Relaxed structures from a DFT study of interstitial N in Ga2O3 (R-3c)

They can include metastable forms and reference structures, such as a clean host or a free molecule. Learned potentials proposed many of the starting structures, and made any amorphous part.

A periodic cell (Ga32NO48, charge +3), relaxed in r2SCAN:
81
Lattice="-4.9855 -8.6352 0 -9.971 0 0 -4.9855 -2.8784 -8.9624" pbc="T T T"
Ga -15.02 -8.68 -8.744
Ga -12.396 -4.35 -8.742
Ga -7.488 -4.243 -8.743
Ga -9.973 -8.637 -8.585
O -13.994 -10.036 -7.868
O -14.237 -6.846 -7.946
O -16.263 -5.838 -7.945
O -14.375 -4.587 -7.949
O -9.173 -4.453 -7.866
O -11.737 -2.783 -7.866
O -9.007 -10.12 -7.836
O -16.692 -8.763 -7.847
O -11.739 -8.731 -7.837
O -9.174 -7.058 -7.835
O -11.486 -5.758 -7.847
O -6.725 -2.751 -7.845
N -14.961 -5.761 -7.355
Ga -9.973 -2.88 -7.064
Ga -12.441 -7.159 -6.963
Ga -7.46 -7.237 -6.965
Ga -5.032 -2.881 -6.965
Ga -17.481 -10.108 -6.436
Ga -12.481 -10.036 -6.437
Ga -9.931 -5.767 -6.435
O -15.742 -10.244 -5.632
O -10.748 -10.198 -5.604
O -13.249 -8.465 -5.626
O -8.236 -8.53 -5.602
O -15.964 -7.278 -5.559
O -10.936 -7.186 -5.601
O -13.138 -5.871 -5.559
O -8.186 -5.89 -5.627
O -10.686 -4.196 -5.629
O -5.801 -4.131 -5.557
O -13.472 -2.925 -5.627
O -8.48 -2.839 -5.631
Ga -14.956 -5.76 -5.216
Ga -14.966 -8.727 -4.791
Ga -9.974 -8.638 -4.799
Ga -12.388 -4.28 -4.79
Ga -7.555 -4.272 -4.792
Ga -12.423 -7.195 -4.16
Ga -7.498 -7.234 -4.16
Ga -9.971 -2.879 -4.242
Ga -5.007 -2.845 -4.161
O -6.491 -8.651 -3.364
O -11.476 -8.633 -3.369
O -9.216 -7.335 -3.369
O -14.229 -7.232 -3.446
O -11.703 -5.612 -3.362
O -6.632 -5.649 -3.442
O -4.071 -4.387 -3.443
O -8.986 -4.31 -3.368
O -11.702 -3.018 -3.369
O -6.739 -3.01 -3.366
O -9.229 -1.308 -3.367
O -4.24 -1.304 -3.368
Ga -9.966 -5.779 -2.588
Ga -7.466 -1.425 -2.591
Ga -2.516 -1.438 -2.589
Ga -4.986 -5.759 -2.38
Ga -14.977 -8.589 -1.989
Ga -12.498 -4.357 -1.988
Ga -7.429 -4.328 -1.99
Ga -9.974 -8.636 -1.944
O -10.746 -4.5 -1.184
O -8.181 -2.741 -1.185
O -10.99 -1.399 -1.183
O -13.26 -8.8 -1.123
O -8.231 -8.743 -1.142
O -10.756 -7.077 -1.141
O -5.75 -7.066 -1.097
O -13.447 -5.763 -1.095
O -8.47 -5.708 -1.123
O -5.738 -4.449 -1.097
O -3.206 -2.77 -1.121
O -5.949 -1.458 -1.14
Ga -9.971 -2.878 -0.852
Ga -12.491 -7.232 -0.301
Ga -7.5 -7.16 -0.302
Ga -4.946 -2.885 -0.299

A periodic cell (Ga32NO48, charge +5), relaxed in HSE06:
81
Lattice="-4.9855 -8.6352 0 -9.971 0 0 -4.9855 -2.8784 -8.9624" pbc="T T T"
Ga -7.478 -4.321 -8.939
Ga -14.974 -8.659 -8.599
Ga -9.944 -8.641 -8.6
Ga -12.473 -4.295 -8.597
O -11.75 -8.646 -7.904
O -14.08 -7.088 -7.903
O -11.555 -5.849 -7.897
O -13.941 -10.076 -7.842
O -8.988 -10.076 -7.842
O -16.693 -8.766 -7.842
O -9.233 -7.037 -7.842
O -6.573 -5.665 -7.783
O -14.218 -4.479 -7.841
O -9.087 -4.425 -7.777
O -6.765 -2.856 -7.787
O -11.71 -2.748 -7.841
Ga -7.488 -7.224 -7.085
Ga -9.989 -2.858 -7.083
Ga -4.96 -2.875 -7.086
Ga -12.465 -7.198 -6.744
Ga -17.45 -10.077 -6.424
Ga -12.507 -10.021 -6.402
Ga -10.002 -5.825 -6.401
Ga -14.887 -5.749 -6.401
Ga -7.485 -4.322 -6.298
O -15.699 -10.16 -5.639
O -10.769 -10.241 -5.616
O -8.284 -8.522 -5.639
O -15.946 -7.145 -5.614
O -8.247 -5.899 -5.644
O -10.68 -4.211 -5.614
O -5.734 -4.195 -5.649
O -13.412 -2.916 -5.639
O -8.461 -2.868 -5.642
O -13.233 -8.504 -5.53
O -10.954 -7.212 -5.526
O -13.209 -5.884 -5.529
Ga -10.015 -8.699 -4.771
Ga -14.988 -8.569 -4.772
Ga -12.392 -4.327 -4.771
Ga -7.584 -7.266 -4.327
Ga -4.878 -2.938 -4.328
Ga -9.978 -2.756 -4.326
Ga -12.464 -7.198 -4.019
O -6.523 -8.579 -3.414
O -9.211 -7.321 -3.36
O -6.857 -5.393 -3.363
O -8.716 -4.319 -3.359
N -7.477 -4.32 -3.361
O -4.014 -4.32 -3.363
O -6.857 -3.246 -3.36
O -11.645 -3.016 -3.413
O -4.268 -1.362 -3.414
O -9.213 -1.316 -3.359
O -11.51 -8.697 -3.308
O -14.236 -7.276 -3.307
O -11.646 -5.621 -3.307
Ga -2.494 -1.441 -2.701
Ga -9.978 -5.884 -2.394
Ga -4.876 -5.703 -2.395
Ga -7.583 -1.377 -2.393
Ga -10.003 -8.706 -1.95
Ga -14.999 -8.578 -1.95
Ga -12.391 -4.313 -1.95
O -8.246 -8.778 -1.195
O -3.239 -2.76 -1.191
O -10.952 -1.43 -1.192
O -13.267 -8.758 -1.081
O -10.716 -7.119 -1.083
O -5.784 -7.038 -1.107
O -8.461 -5.776 -1.077
O -13.411 -5.724 -1.082
O -10.677 -4.432 -1.108
O -5.732 -4.446 -1.077
O -8.244 -2.746 -1.074
O -5.974 -1.494 -1.104
Ga -7.48 -4.325 -0.424
Ga -7.521 -7.258 -0.32
Ga -12.465 -7.199 -0.297
Ga -4.917 -2.892 -0.321
Ga -9.998 -2.817 -0.32

A periodic cell (Ga32NO48, charge +4, net moment 1 μB), relaxed in HSE06:
81
Lattice="-4.9855 -8.6352 0 -9.971 0 0 -4.9855 -2.8784 -8.9624" pbc="T T T"
Ga -7.478 -4.321 -8.92
Ga -14.98 -8.663 -8.616
Ga -9.938 -8.644 -8.616
Ga -12.474 -4.287 -8.614
O -11.746 -8.657 -7.902
O -14.093 -7.086 -7.9
O -11.55 -5.841 -7.897
O -13.95 -10.078 -7.841
O -8.985 -10.076 -7.842
O -16.695 -8.769 -7.841
O -9.227 -7.044 -7.839
O -6.571 -5.673 -7.782
O -14.214 -4.47 -7.839
O -9.096 -4.425 -7.777
O -6.76 -2.852 -7.784
O -11.711 -2.745 -7.84
Ga -7.488 -7.231 -7.063
Ga -9.996 -2.854 -7.062
Ga -4.953 -2.872 -7.065
Ga -12.465 -7.198 -6.766
Ga -17.449 -10.077 -6.41
Ga -12.5 -10.011 -6.411
Ga -14.882 -5.761 -6.41
Ga -10.012 -5.825 -6.409
Ga -7.483 -4.321 -6.236
O -8.256 -5.905 -5.657
O -5.722 -4.201 -5.661
O -8.462 -2.856 -5.656
O -15.701 -10.186 -5.619
O -10.767 -10.228 -5.621
O -8.26 -8.512 -5.619
O -15.936 -7.154 -5.619
O -10.692 -4.216 -5.622
O -13.433 -2.902 -5.62
O -13.237 -8.5 -5.537
O -10.955 -7.218 -5.534
O -13.204 -5.883 -5.536
Ga -9.991 -8.689 -4.77
Ga -14.992 -8.595 -4.77
Ga -12.411 -4.311 -4.77
Ga -7.548 -7.198 -4.284
Ga -4.953 -2.941 -4.285
Ga -9.937 -2.821 -4.283
Ga -12.464 -7.199 -4.019
N -7.479 -4.319 -3.564
O -6.518 -8.579 -3.406
O -9.208 -7.312 -3.361
O -4.021 -4.322 -3.363
O -11.648 -3.019 -3.405
O -4.27 -1.358 -3.406
O -9.207 -1.322 -3.361
O -11.507 -8.701 -3.315
O -14.241 -7.275 -3.314
O -11.644 -5.617 -3.315
O -6.872 -5.466 -3.313
O -8.776 -4.271 -3.312
O -6.789 -3.221 -3.314
Ga -2.493 -1.441 -2.7
Ga -9.931 -5.822 -2.433
Ga -4.952 -5.693 -2.433
Ga -7.554 -1.446 -2.431
Ga -10.009 -8.681 -1.952
Ga -14.974 -8.585 -1.952
Ga -12.408 -4.331 -1.952
O -8.25 -8.779 -1.187
O -3.236 -2.763 -1.184
O -10.951 -1.425 -1.185
O -13.245 -8.768 -1.099
O -10.717 -7.094 -1.1
O -5.784 -7.05 -1.103
O -8.467 -5.785 -1.055
O -13.431 -5.738 -1.099
O -10.687 -4.426 -1.103
O -5.718 -4.446 -1.056
O -8.25 -2.736 -1.054
O -5.964 -1.488 -1.1
Ga -7.478 -4.323 -0.497
Ga -7.515 -7.267 -0.309
Ga -12.464 -7.199 -0.31
Ga -4.912 -2.881 -0.308
Ga -10.009 -2.818 -0.308

A periodic cell (Ga32NO48, charge +3), relaxed in HSE06:
81
Lattice="-4.9855 -8.6352 0 -9.971 0 0 -4.9855 -2.8784 -8.9624" pbc="T T T"
Ga -7.478 -4.32 -8.82
Ga -9.967 -8.654 -8.602
Ga -14.974 -8.632 -8.603
Ga -12.451 -4.307 -8.603
O -13.97 -10.058 -7.848
O -8.987 -10.081 -7.835
O -16.698 -8.765 -7.834
O -11.719 -8.763 -7.82
O -14.194 -7.057 -7.821
O -9.234 -7.071 -7.845
O -11.477 -5.769 -7.821
O -6.553 -5.704 -7.783
O -14.187 -4.462 -7.846
O -9.133 -4.425 -7.776
O -6.742 -2.823 -7.783
O -11.706 -2.745 -7.834
Ga -7.504 -7.226 -7.06
Ga -4.948 -2.89 -7.061
Ga -9.982 -2.843 -7.06
Ga -12.465 -7.198 -6.945
Ga -17.45 -10.078 -6.4
Ga -12.465 -9.988 -6.412
Ga -14.879 -5.803 -6.411
Ga -10.049 -5.806 -6.409
Ga -7.483 -4.321 -5.918
O -8.288 -5.954 -5.672
O -5.665 -4.207 -5.676
O -8.487 -2.802 -5.671
O -10.755 -10.252 -5.568
O -15.713 -10.182 -5.599
O -13.248 -8.48 -5.567
O -8.258 -8.524 -5.6
O -15.961 -7.152 -5.567
O -10.966 -7.238 -5.565
O -13.18 -5.884 -5.566
O -10.677 -4.196 -5.567
O -13.423 -2.895 -5.599
Ga -9.989 -8.681 -4.766
Ga -14.985 -8.602 -4.766
Ga -12.42 -4.314 -4.766
Ga -4.951 -2.92 -4.25
Ga -7.531 -7.21 -4.25
Ga -9.956 -2.829 -4.25
Ga -12.465 -7.198 -4.133
N -7.477 -4.318 -3.831
O -6.514 -8.596 -3.37
O -9.21 -7.317 -3.356
O -4.016 -4.32 -3.358
O -11.664 -3.014 -3.368
O -9.211 -1.318 -3.357
O -4.258 -1.346 -3.368
O -11.502 -8.678 -3.331
O -14.224 -7.29 -3.329
O -11.666 -5.623 -3.33
O -6.912 -5.467 -3.274
O -8.755 -4.234 -3.274
O -6.765 -3.252 -3.275
Ga -2.494 -1.441 -2.624
Ga -9.988 -5.855 -2.445
Ga -4.896 -5.725 -2.444
Ga -7.554 -1.382 -2.446
Ga -9.99 -8.689 -1.936
Ga -14.99 -8.597 -1.936
Ga -12.412 -4.311 -1.936
Ga -7.48 -4.322 -1.391
O -13.25 -8.755 -1.102
O -8.243 -8.774 -1.143
O -10.727 -7.106 -1.104
O -5.785 -7.037 -1.119
O -13.418 -5.74 -1.101
O -10.675 -4.433 -1.119
O -3.243 -2.759 -1.141
O -5.976 -1.496 -1.116
O -10.952 -1.433 -1.141
O -8.492 -5.795 -1.048
O -5.698 -4.462 -1.048
O -8.249 -2.708 -1.049
Ga -12.464 -7.199 -0.297
Ga -7.502 -7.248 -0.257
Ga -4.932 -2.879 -0.256
Ga -10.001 -2.837 -0.257

A periodic cell (Ga32NO48, charge +2, net moment 1 μB), relaxed in HSE06:
81
Lattice="-4.9855 -8.6352 0 -9.971 0 0 -4.9855 -2.8784 -8.9624" pbc="T T T"
Ga -7.655 -4.053 -8.757
Ga -9.946 -8.599 -8.677
Ga -14.965 -8.655 -8.626
Ga -12.454 -4.32 -8.644
O -9.312 -4.398 -7.877
O -6.693 -2.598 -7.887
O -13.983 -10.075 -7.808
O -8.971 -10.049 -7.845
O -16.687 -8.809 -7.799
O -11.66 -8.746 -7.839
O -14.115 -7.113 -7.839
O -9.206 -7.065 -7.792
O -11.481 -5.762 -7.821
O -14.219 -4.499 -7.85
O -11.741 -2.764 -7.8
O -6.427 -6.025 -7.664
N -6.861 -4.901 -7.135
Ga -4.947 -2.842 -7.126
Ga -12.365 -7.247 -7.004
Ga -9.999 -2.871 -6.985
Ga -7.596 -7.427 -6.863
Ga -17.462 -10.184 -6.389
Ga -12.476 -10.11 -6.399
Ga -14.778 -6.087 -6.39
Ga -9.992 -5.759 -6.399
O -6.091 -4.547 -6.079
O -15.739 -10.258 -5.552
O -10.723 -10.309 -5.584
O -13.215 -8.547 -5.574
O -10.951 -7.227 -5.576
O -10.755 -4.214 -5.556
O -13.549 -2.977 -5.597
O -8.472 -2.93 -5.592
O -8.253 -8.629 -5.529
O -15.939 -7.304 -5.523
O -8.299 -5.978 -5.515
O -13.173 -5.93 -5.543
Ga -10.005 -8.658 -4.761
Ga -14.94 -8.702 -4.717
Ga -7.643 -4.368 -4.652
Ga -12.48 -4.345 -4.72
Ga -10.021 -2.889 -4.16
Ga -12.461 -7.215 -4.136
Ga -7.484 -7.227 -4.078
Ga -4.952 -2.785 -4.075
O -11.485 -8.662 -3.355
O -6.73 -5.617 -3.363
O -4.067 -4.316 -3.398
O -6.715 -3.047 -3.414
O -6.493 -8.654 -3.301
O -14.19 -7.337 -3.333
O -9.239 -7.326 -3.33
O -11.727 -5.623 -3.305
O -9.037 -4.304 -3.304
O -11.746 -3.017 -3.317
O -9.232 -1.339 -3.32
O -4.215 -1.277 -3.31
Ga -9.991 -5.764 -2.504
Ga -4.971 -5.761 -2.533
Ga -7.483 -1.454 -2.533
Ga -2.482 -1.44 -2.52
Ga -14.959 -8.617 -1.902
Ga -10.003 -8.604 -1.925
Ga -12.449 -4.292 -1.873
Ga -7.448 -4.328 -1.899
O -13.23 -8.766 -1.092
O -8.247 -8.653 -1.144
O -10.743 -7.047 -1.091
O -5.727 -7.023 -1.137
O -13.435 -5.724 -1.102
O -8.465 -5.726 -1.109
O -5.723 -4.422 -1.111
O -8.191 -2.747 -1.138
O -3.249 -2.703 -1.066
O -5.98 -1.43 -1.133
O -10.726 -4.405 -1.04
O -10.982 -1.423 -1.038
Ga -9.892 -2.839 -0.374
Ga -12.472 -7.189 -0.284
Ga -7.447 -7.083 -0.285
Ga -5.003 -2.854 -0.276

A periodic cell (Ga32NO48, charge +1, net moment 2 μB), relaxed in HSE06:
81
Lattice="-4.9855 -8.6352 0 -9.971 0 0 -4.9855 -2.8784 -8.9624" pbc="T T T"
Ga -14.955 -8.677 -8.686
Ga -12.522 -4.31 -8.66
Ga -9.992 -8.639 -8.647
Ga -7.514 -4.331 -8.639
O -16.685 -8.821 -7.853
O -11.603 -5.819 -7.897
O -6.505 -5.794 -7.88
O -9.293 -4.462 -7.857
O -13.992 -10.1 -7.829
O -9.01 -10.067 -7.817
O -11.734 -8.788 -7.84
O -14.267 -7.098 -7.835
O -9.232 -7.057 -7.802
O -14.236 -4.448 -7.815
O -11.745 -2.763 -7.833
O -6.746 -2.776 -7.807
Ga -7.444 -7.292 -7.129
Ga -12.582 -7.271 -7.015
Ga -10.005 -2.881 -7.018
Ga -5.002 -2.872 -6.998
Ga -10.294 -5.768 -6.562
Ga -17.467 -10.085 -6.401
Ga -12.477 -10.079 -6.411
Ga -14.994 -5.742 -6.399
O -7.879 -5.43 -5.924
O -15.734 -10.206 -5.589
O -10.736 -10.191 -5.58
O -13.275 -8.525 -5.603
O -8.239 -8.462 -5.59
O -16.012 -7.188 -5.588
O -11.063 -7.243 -5.62
O -13.26 -5.891 -5.596
O -10.791 -4.179 -5.634
O -5.689 -4.139 -5.552
O -13.439 -2.862 -5.571
O -8.467 -2.841 -5.542
N -8.787 -5.961 -5.259
Ga -14.975 -8.642 -4.776
Ga -9.997 -8.615 -4.776
Ga -12.486 -4.328 -4.762
Ga -7.342 -4.053 -4.6
Ga -12.494 -7.199 -4.176
Ga -9.985 -2.862 -4.162
Ga -4.895 -2.831 -4.158
Ga -7.444 -7.283 -4.046
O -11.494 -8.623 -3.357
O -14.228 -7.319 -3.359
O -11.704 -5.638 -3.369
O -6.747 -5.616 -3.366
O -6.485 -8.683 -3.326
O -9.212 -7.355 -3.292
O -8.965 -4.277 -3.326
O -4 -4.323 -3.336
O -11.706 -3.02 -3.347
O -6.636 -2.946 -3.269
O -9.215 -1.301 -3.339
O -4.2 -1.284 -3.34
Ga -9.975 -5.752 -2.537
Ga -5 -5.758 -2.524
Ga -2.487 -1.477 -2.489
Ga -7.488 -1.402 -2.511
Ga -14.969 -8.649 -1.92
Ga -9.974 -8.636 -1.918
Ga -12.467 -4.347 -1.942
Ga -7.508 -4.323 -1.85
O -13.242 -8.768 -1.106
O -8.239 -8.79 -1.088
O -10.744 -7.08 -1.11
O -5.761 -7.078 -1.116
O -13.458 -5.765 -1.096
O -8.465 -5.782 -1.102
O -10.734 -4.475 -1.129
O -5.753 -4.458 -1.102
O -3.256 -2.777 -1.111
O -8.268 -2.748 -1.102
O -10.965 -1.45 -1.102
O -5.987 -1.429 -1.106
Ga -4.995 -2.868 -0.355
Ga -12.477 -7.213 -0.293
Ga -7.481 -7.228 -0.271
Ga -10.005 -2.897 -0.291

A periodic cell (Ga32NO48, net moment 1 μB), relaxed in HSE06:
81
Lattice="-4.9855 -8.6352 0 -9.971 0 0 -4.9855 -2.8784 -8.9624" pbc="T T T"
Ga -14.968 -8.615 -8.655
Ga -12.481 -4.309 -8.661
Ga -7.5 -4.288 -8.672
Ga -10.008 -8.628 -8.582
O -6.517 -5.728 -7.855
O -9.246 -4.413 -7.862
O -6.752 -2.717 -7.862
O -14.004 -10.059 -7.844
O -9.016 -10.068 -7.824
O -16.706 -8.762 -7.834
O -11.749 -8.734 -7.835
O -9.243 -7.053 -7.846
O -14.228 -7.041 -7.828
O -11.515 -5.749 -7.836
O -14.214 -4.434 -7.834
O -11.734 -2.739 -7.831
Ga -7.495 -7.173 -7.071
Ga -12.517 -7.168 -6.996
Ga -10.003 -2.856 -7.028
Ga -5.023 -2.877 -7.016
Ga -17.482 -10.07 -6.409
Ga -12.505 -10.038 -6.446
Ga -15.014 -5.75 -6.383
Ga -10.033 -5.738 -6.441
O -16.004 -7.236 -5.666
O -8.296 -5.862 -5.686
O -15.751 -10.181 -5.596
O -10.782 -10.204 -5.613
O -13.264 -8.489 -5.601
O -8.322 -8.516 -5.615
O -11 -7.19 -5.604
O -13.276 -5.872 -5.569
O -10.775 -4.171 -5.617
O -5.817 -4.153 -5.64
O -13.48 -2.874 -5.594
O -8.516 -2.829 -5.63
Ga -7.608 -4.265 -4.86
Ga -10.057 -8.666 -4.776
Ga -14.986 -8.604 -4.763
Ga -12.483 -4.306 -4.762
Ga -7.628 -7.288 -4.273
Ga -12.452 -7.193 -4.171
Ga -4.997 -2.902 -4.166
Ga -10.013 -2.829 -4.185
O -5.826 -5.683 -3.721
O -11.51 -8.667 -3.364
O -6.512 -8.599 -3.38
O -9.317 -7.347 -3.374
O -11.701 -5.609 -3.357
O -9.068 -4.274 -3.397
O -6.739 -3.033 -3.378
O -9.226 -1.297 -3.357
O -4.25 -1.31 -3.363
O -14.091 -7.374 -3.263
N -7.067 -5.697 -3.323
O -3.875 -4.218 -3.302
O -11.69 -2.938 -3.343
Ga -9.976 -5.744 -2.544
Ga -7.497 -1.458 -2.54
Ga -2.505 -1.388 -2.543
Ga -4.664 -5.737 -2.336
Ga -14.943 -8.62 -1.93
Ga -9.999 -8.629 -1.949
Ga -7.472 -4.321 -1.91
Ga -12.378 -4.208 -1.934
O -13.213 -8.769 -1.085
O -8.244 -8.731 -1.146
O -10.741 -7.064 -1.118
O -5.709 -7.036 -1.092
O -8.498 -5.745 -1.089
O -10.702 -4.414 -1.105
O -5.71 -4.447 -1.11
O -8.236 -2.755 -1.12
O -3.243 -2.7 -1.096
O -10.95 -1.403 -1.114
O -5.975 -1.443 -1.124
O -13.326 -5.686 -1.028
Ga -12.443 -7.205 -0.264
Ga -7.485 -7.178 -0.315
Ga -4.986 -2.863 -0.301
Ga -9.971 -2.841 -0.272

A periodic cell (Ga32NO48, charge -1), relaxed in HSE06:
81
Lattice="-4.9855 -8.6352 0 -9.971 0 0 -4.9855 -2.8784 -8.9624" pbc="T T T"
Ga -12.482 -4.314 -8.661
Ga -7.501 -4.299 -8.66
Ga -14.974 -8.616 -8.647
Ga -10.021 -8.63 -8.618
O -9.255 -7.07 -7.877
O -9.257 -4.409 -7.874
O -6.759 -2.709 -7.875
O -14.012 -10.064 -7.836
O -9.021 -10.063 -7.831
O -16.721 -8.762 -7.828
O -11.755 -8.74 -7.845
O -14.234 -7.052 -7.819
O -11.523 -5.758 -7.83
O -6.517 -5.729 -7.835
O -14.202 -4.433 -7.834
O -11.737 -2.738 -7.822
Ga -12.53 -7.182 -7
Ga -7.517 -7.17 -7.046
Ga -10.004 -2.863 -7.017
Ga -5.018 -2.873 -7.028
Ga -10.059 -5.743 -6.458
Ga -17.477 -10.061 -6.396
Ga -12.497 -10.058 -6.438
Ga -15.034 -5.737 -6.289
O -8.343 -5.89 -5.755
O -15.999 -7.252 -5.664
O -5.819 -4.094 -5.7
O -15.739 -10.181 -5.589
O -10.77 -10.181 -5.623
O -13.258 -8.503 -5.607
O -8.296 -8.511 -5.585
O -11.007 -7.2 -5.605
O -13.273 -5.871 -5.56
O -10.786 -4.172 -5.618
O -13.472 -2.864 -5.59
O -8.507 -2.859 -5.618
Ga -7.605 -4.327 -4.859
Ga -10.03 -8.66 -4.772
Ga -14.973 -8.602 -4.746
Ga -12.481 -4.295 -4.744
Ga -12.438 -7.199 -4.17
Ga -7.583 -7.238 -4.201
Ga -5.007 -2.921 -4.16
Ga -10.005 -2.831 -4.173
O -5.699 -5.598 -3.807
N -7.069 -5.56 -3.501
O -11.497 -8.659 -3.355
O -6.499 -8.606 -3.36
O -9.312 -7.342 -3.367
O -11.702 -5.617 -3.352
O -6.718 -2.96 -3.358
O -4.245 -1.311 -3.359
O -14.062 -7.43 -3.265
O -9.139 -4.259 -3.342
O -3.836 -4.188 -3.285
O -11.681 -2.926 -3.335
O -9.221 -1.308 -3.35
Ga -9.984 -5.743 -2.528
Ga -7.493 -1.451 -2.527
Ga -2.509 -1.395 -2.538
Ga -4.702 -5.775 -2.376
Ga -9.999 -8.629 -1.95
Ga -7.469 -4.339 -2.003
Ga -14.943 -8.641 -1.927
Ga -12.391 -4.217 -1.924
O -13.212 -8.773 -1.078
O -8.247 -8.734 -1.148
O -10.748 -7.069 -1.106
O -5.722 -7.05 -1.104
O -13.352 -5.71 -1.055
O -8.5 -5.75 -1.097
O -5.726 -4.453 -1.122
O -10.729 -4.421 -1.07
O -8.23 -2.767 -1.115
O -3.244 -2.7 -1.085
O -10.948 -1.414 -1.098
O -5.97 -1.433 -1.104
Ga -12.453 -7.204 -0.256
Ga -7.496 -7.176 -0.32
Ga -4.997 -2.878 -0.315
Ga -9.959 -2.852 -0.241

A periodic cell (Ga32NO48, charge -3), relaxed in HSE06:
81
Lattice="-4.9855 -8.6352 0 -9.971 0 0 -4.9855 -2.8784 -8.9624" pbc="T T T"
Ga -9.961 -8.618 -8.755
Ga -14.944 -8.621 -8.607
Ga -12.459 -4.325 -8.634
Ga -7.347 -4.317 -8.42
O -6.623 -6.066 -8.152
O -11.787 -11.101 -8.053
O -11.7 -8.637 -7.854
O -14.058 -10.052 -7.767
O -8.996 -10.081 -7.798
O -16.667 -8.831 -7.771
O -9.234 -7.066 -7.824
O -14.222 -7.044 -7.768
O -11.453 -5.728 -7.819
O -14.152 -4.434 -7.81
O -9.169 -4.419 -7.798
O -11.714 -2.774 -7.794
Ga -5.075 -2.846 -7.103
Ga -7.477 -7.256 -7.02
Ga -12.482 -7.143 -7.011
Ga -9.976 -2.873 -6.974
O -6.357 -4.23 -6.706
Ga -12.489 -10.008 -6.541
Ga -17.48 -10.139 -6.371
Ga -9.969 -5.784 -6.404
Ga -14.991 -5.609 -6.154
O -10.775 -10.274 -5.636
O -15.726 -10.221 -5.558
O -8.263 -8.559 -5.577
O -13.23 -8.5 -5.585
O -15.973 -7.232 -5.593
O -10.933 -7.236 -5.594
O -13.14 -5.87 -5.574
O -8.244 -5.937 -5.586
O -10.696 -4.203 -5.575
O -8.447 -2.834 -5.575
O -13.453 -2.933 -5.55
Ga -7.362 -4.304 -5.02
Ga -10.006 -8.716 -4.783
Ga -14.965 -8.642 -4.768
N -5.564 -4.701 -4.562
Ga -12.396 -4.294 -4.646
Ga -12.435 -7.182 -4.182
Ga -7.524 -7.228 -4.151
Ga -4.962 -2.963 -4.067
Ga -9.892 -2.87 -4.137
O -11.496 -8.643 -3.359
O -9.272 -7.355 -3.372
O -14.191 -7.28 -3.373
O -11.626 -5.674 -3.369
O -8.949 -4.331 -3.368
O -4.239 -1.341 -3.367
O -6.483 -8.668 -3.348
O -11.585 -2.947 -3.313
O -9.199 -1.266 -3.324
O -6.745 -2.908 -3.23
O -3.71 -4.249 -3.134
O -6.96 -5.968 -2.92
Ga -5.098 -5.62 -2.923
Ga -9.941 -5.754 -2.527
Ga -7.485 -1.402 -2.477
Ga -2.477 -1.447 -2.455
Ga -7.478 -4.3 -1.99
Ga -14.948 -8.594 -1.924
Ga -9.974 -8.622 -1.945
Ga -12.435 -4.302 -1.737
O -8.246 -8.71 -1.212
O -10.664 -4.479 -1.153
O -5.703 -4.402 -1.17
O -13.203 -8.751 -1.101
O -10.728 -7.093 -1.093
O -5.64 -7.062 -1.082
O -8.246 -2.759 -1.058
O -3.254 -2.675 -1.103
O -5.946 -1.399 -1.054
O -13.345 -5.749 -0.966
O -8.516 -5.714 -1.014
O -10.918 -1.397 -1.026
Ga -7.432 -7.15 -0.512
Ga -4.953 -2.855 -0.288
Ga -12.432 -7.199 -0.24
Ga -9.965 -2.9 -0.198

A periodic cell (Ga32NO48, charge -2, net moment 1 μB), relaxed in HSE06:
81
Lattice="-4.9855 -8.6352 0 -9.971 0 0 -4.9855 -2.8784 -8.9624" pbc="T T T"
Ga -9.978 -8.613 -8.655
Ga -14.954 -8.626 -8.631
Ga -12.454 -4.331 -8.632
Ga -7.342 -4.311 -8.409
O -11.77 -11.104 -8.064
O -6.574 -6.038 -8.084
O -9.001 -10.077 -7.806
O -14.047 -10.047 -7.794
O -16.683 -8.824 -7.802
O -11.708 -8.651 -7.828
O -14.209 -7.061 -7.79
O -9.218 -7.066 -7.801
O -11.446 -5.729 -7.809
O -14.156 -4.449 -7.816
O -9.161 -4.419 -7.797
O -11.714 -2.767 -7.802
Ga -5.051 -2.849 -7.08
Ga -7.474 -7.263 -7.006
Ga -12.474 -7.143 -7.006
Ga -9.974 -2.868 -6.986
O -6.36 -4.166 -6.677
Ga -12.482 -10.016 -6.521
Ga -17.467 -10.129 -6.371
Ga -9.966 -5.778 -6.391
Ga -14.988 -5.682 -6.266
O -15.728 -10.218 -5.556
O -10.764 -10.25 -5.625
O -8.246 -8.551 -5.578
O -13.227 -8.508 -5.576
O -15.961 -7.243 -5.591
O -10.929 -7.225 -5.577
O -13.158 -5.89 -5.585
O -8.239 -5.927 -5.575
O -10.71 -4.199 -5.576
O -13.45 -2.922 -5.563
O -8.467 -2.818 -5.58
Ga -7.441 -4.292 -4.97
Ga -9.982 -8.691 -4.78
Ga -14.956 -8.647 -4.76
N -5.583 -4.586 -4.789
Ga -12.437 -4.315 -4.694
Ga -12.44 -7.194 -4.181
Ga -7.475 -7.196 -4.136
Ga -9.939 -2.875 -4.142
Ga -4.983 -2.92 -4.086
O -14.173 -7.314 -3.354
O -9.227 -7.327 -3.363
O -11.658 -5.655 -3.365
O -8.951 -4.324 -3.38
O -4.235 -1.333 -3.364
O -6.485 -8.658 -3.331
O -11.48 -8.64 -3.348
O -11.655 -2.978 -3.32
O -9.213 -1.296 -3.316
O -3.849 -4.323 -3.171
O -6.733 -2.925 -3.228
O -6.788 -5.819 -3.055
Ga -4.971 -5.752 -2.546
Ga -9.948 -5.745 -2.543
Ga -7.483 -1.407 -2.483
Ga -2.497 -1.442 -2.449
Ga -7.452 -4.292 -1.981
Ga -14.953 -8.642 -1.916
Ga -9.98 -8.619 -1.94
Ga -12.445 -4.304 -1.817
O -8.256 -8.723 -1.202
O -10.679 -4.479 -1.157
O -13.21 -8.758 -1.098
O -10.735 -7.08 -1.104
O -5.652 -7.051 -1.102
O -8.484 -5.721 -1.071
O -5.712 -4.413 -1.09
O -8.24 -2.764 -1.066
O -3.25 -2.712 -1.106
O -5.946 -1.404 -1.054
O -13.4 -5.76 -1.024
O -10.932 -1.417 -1.033
Ga -7.464 -7.164 -0.472
Ga -12.442 -7.203 -0.253
Ga -4.943 -2.847 -0.274
Ga -9.96 -2.909 -0.23
